Relaxed structures: RuB2

In RuB2, one Ru atom in 8 was replaced by Cu or Pt. All runs used one cell of 24 atoms, in which the atoms and the lattice relaxed.

RuB2 (Pmmn), relaxed in GAM (VASP):
{"group": "Pmmn", "origin": 2, "cell": {"a": 2.832, "b": 4.559, "c": 4.027}, "sites": [["B", "4e", 0.25, 0.0521, 0.6317], ["Ru", "2a", 0.25, 0.25, 0.1427]]}

Cu substituting for Ru in RuB2 (Pmmn), 1 in 8, relaxed in r2SCAN (VASP):
{"group": "Fmm2", "cell": {"a": 9.268, "b": 11.452, "c": 8.067}, "sites": [["B", "8d", 0.0921, 0, 0.8047], ["B", "8d", 0.1007, 0, 0.3089], ["B", "16e", 0.0989, 0.2497, 0.8067], ["B", "16e", 0.1524, 0.1233, 0.9426], ["B", "16e", 0.1528, 0.1222, 0.443], ["Cu", "4a", 0, 0, 0.5499], ["Ru", "4a", 0, 0, 0.055], ["Ru", "8c", 0, 0.249, 0.5489], ["Ru", "16e", 0.2498, 0.1254, 0.2002]]}

Cu substituting for Ru in RuB2 (Pmmn), 1 in 8, relaxed in PBEsol (VASP):
{"group": "Fmm2", "cell": {"a": 9.232, "b": 11.372, "c": 8.036}, "sites": [["B", "8d", 0.0927, 0, 0.8046], ["B", "8d", 0.1005, 0, 0.3083], ["B", "16e", 0.0989, 0.2498, 0.8067], ["B", "16e", 0.1524, 0.1233, 0.9427], ["B", "16e", 0.1524, 0.122, 0.4432], ["Cu", "4a", 0, 0, 0.5521], ["Ru", "4a", 0, 0, 0.0554], ["Ru", "8c", 0, 0.2492, 0.5499], ["Ru", "16e", 0.2497, 0.1254, 0.1992]]}

Cu substituting for Ru in RuB2 (Pmmn), 1 in 8, relaxed in GAM (VASP):
{"group": "Fmm2", "cell": {"a": 9.069, "b": 11.294, "c": 8.06}, "sites": [["B", "8d", 0.0948, 0, 0.8084], ["B", "8d", 0.0991, 0, 0.3096], ["B", "16e", 0.1001, 0.2499, 0.3099], ["B", "16e", 0.1497, 0.1213, 0.4401], ["B", "16e", 0.1523, 0.1231, 0.9397], ["Cu", "4a", 0, 0, 0.5596], ["Ru", "4a", 0, 0, 0.0581], ["Ru", "8c", 0, 0.2498, 0.5542], ["Ru", "16e", 0.2496, 0.1255, 0.1948]]}

Pt substituting for Ru in RuB2 (Pmmn), 1 in 8, relaxed in r2SCAN (VASP):
{"group": "Fmm2", "cell": {"a": 9.347, "b": 11.541, "c": 8.097}, "sites": [["B", "8d", 0.0978, 0, 0.8068], ["B", "8d", 0.0981, 0, 0.3006], ["B", "16e", 0.097, 0.2499, 0.3065], ["B", "16e", 0.1531, 0.1246, 0.9432], ["B", "16e", 0.1551, 0.1287, 0.4447], ["Pt", "4a", 0, 0, 0.5481], ["Ru", "4a", 0, 0, 0.0469], ["Ru", "8c", 0, 0.2472, 0.0485], ["Ru", "16e", 0.2486, 0.1255, 0.2038]]}

Pt substituting for Ru in RuB2 (Pmmn), 1 in 8, relaxed in PBEsol (VASP):
{"group": "Fmm2", "cell": {"a": 9.315, "b": 11.451, "c": 8.065}, "sites": [["B", "8d", 0.0981, 0, 0.8068], ["B", "8d", 0.0982, 0, 0.3008], ["B", "16e", 0.0972, 0.25, 0.3064], ["B", "16e", 0.153, 0.1246, 0.9434], ["B", "16e", 0.1549, 0.1283, 0.4447], ["Pt", "4a", 0, 0, 0.5494], ["Ru", "4a", 0, 0, 0.048], ["Ru", "8c", 0, 0.2476, 0.0494], ["Ru", "16e", 0.2486, 0.1256, 0.2028]]}

Pt substituting for Ru in RuB2 (Pmmn), 1 in 8, relaxed in GAM (VASP):
{"group": "Fmm2", "cell": {"a": 9.166, "b": 11.391, "c": 8.068}, "sites": [["B", "8d", 0.0989, 0, 0.8107], ["B", "8d", 0.0995, 0, 0.3063], ["B", "16e", 0.0985, 0.2497, 0.8091], ["B", "16e", 0.1518, 0.1246, 0.9405], ["B", "16e", 0.1533, 0.1272, 0.4404], ["Pt", "4a", 0, 0, 0.5551], ["Ru", "4a", 0, 0, 0.0538], ["Ru", "8c", 0, 0.2477, 0.0534], ["Ru", "16e", 0.2491, 0.1257, 0.1975]]}
